Relaxed structures: CaFeBi2O6

In CaFeBi2O6, every Bi atom was replaced by As or Sb. Each began in the structure of CaFeBi2O6, and the atoms and the lattice relaxed within its symmetry.

CaFeBi2O6 (R3), spin-polarized, unstable to distortion according to a learned potential, relaxed in PBEsol (VASP):
{"group": "R3", "cell": {"a": 5.65, "c": 14.092}, "sites": [["Bi", "3a", 0, 0, 0.2705], ["Bi", "3a", 0, 0, 0.7748], ["Ca", "3a", 0, 0, 0.9977], ["Fe", "3a", 0, 0, 0.4848], ["O", "9b", 0.0143, 0.4232, 0.2215], ["O", "9b", 0.101, 0.7131, 0.0681]]}

CaFeBi2O6 (R3), spin-polarized, unstable to distortion according to a learned potential, relaxed in LDA (GPAW):
{"group": "R3", "cell": {"a": 5.597, "c": 13.858}, "sites": [["Bi", "3a", 0, 0, 0.2264], ["Bi", "3a", 0, 0, 0.7305], ["Ca", "3a", 0, 0, 0.0023], ["Fe", "3a", 0, 0, 0.5146], ["O", "9b", 0.0468, 0.7683, 0.5986], ["O", "9b", 0.0906, 0.3471, 0.1113]]}

CaFeAs2O6 (R3), spin-polarized, relaxed in PBEsol (VASP):
{"group": "R3", "cell": {"a": 5.494, "c": 14.955}, "sites": [["As", "3a", 0, 0, 0.3114], ["As", "3a", 0, 0, 0.8076], ["Ca", "3a", 0, 0, 0.0048], ["Fe", "3a", 0, 0, 0.492], ["O", "9b", 0.0257, 0.7427, 0.3854], ["O", "9b", 0.0914, 0.3625, 0.5414]]}

CaFeSb2O6 (R3), spin-polarized, relaxed in LDA (GPAW):
{"group": "R3", "cell": {"a": 5.37, "c": 15.367}, "sites": [["Ca", "3a", 0, 0, 0.995], ["Fe", "3a", 0, 0, 0.5197], ["O", "9b", 0.0078, 0.3049, 0.1199], ["O", "9b", 0.0435, 0.7039, 0.2646], ["Sb", "3a", 0, 0, 0.205], ["Sb", "3a", 0, 0, 0.7304]]}

CaFeSb2O6 (R3), held on the lattice of CaFeBi2O6, spin-polarized, relaxed in r2SCAN (VASP):
{"group": "R3", "cell": {"a": 5.689, "c": 14.146}, "sites": [["Ca", "3a", 0, 0, 0.987], ["Fe", "3a", 0, 0, 0.5062], ["O", "9b", 0.0151, 0.2923, 0.1195], ["O", "9b", 0.0603, 0.7235, 0.2763], ["Sb", "3a", 0, 0, 0.2075], ["Sb", "3a", 0, 0, 0.7157]]}

CaFeSb2O6 (R3), held on the lattice of CaFeBi2O6, spin-polarized, relaxed in PBEsol (VASP):
{"group": "R3", "cell": {"a": 5.651, "c": 14.09}, "sites": [["Ca", "3a", 0, 0, 0.9883], ["Fe", "3a", 0, 0, 0.5067], ["O", "9b", 0.0287, 0.3951, 0.784], ["O", "9b", 0.0666, 0.7122, 0.2768], ["Sb", "3a", 0, 0, 0.2086], ["Sb", "3a", 0, 0, 0.7177]]}

CaFeSb2O6 (R3), held on the lattice of CaFeBi2O6, spin-polarized, relaxed in LDA (GPAW):
{"group": "R3", "cell": {"a": 5.596, "c": 13.867}, "sites": [["Ca", "3a", 0, 0, 0.0122], ["Fe", "3a", 0, 0, 0.4939], ["O", "9b", 0.0207, 0.6206, 0.0564], ["O", "9b", 0.064, 0.3625, 0.5496], ["Sb", "3a", 0, 0, 0.2812], ["Sb", "3a", 0, 0, 0.7911]]}
